Relaxed structures: In2CTe

In In2CTe, a fraction x of the Te atoms was replaced by S. Every composition used one cell of 12 atoms with 3 of these sites, and the atoms and the lattice relaxed.

In2CTe (Cm), relaxed in PBE (GPAW):
{"group": "Cm", "cell": {"a": 6.927, "b": 3.999, "c": 7.699, "beta": 107.44}, "sites": [["C", "2a", 0.3732, 0, 0.1194], ["In", "2a", 0.0241, 0, 0.0723], ["In", "2a", 0.4728, 0, 0.4184], ["Te", "2a", 0.3799, 0.5, 0.6399]]}
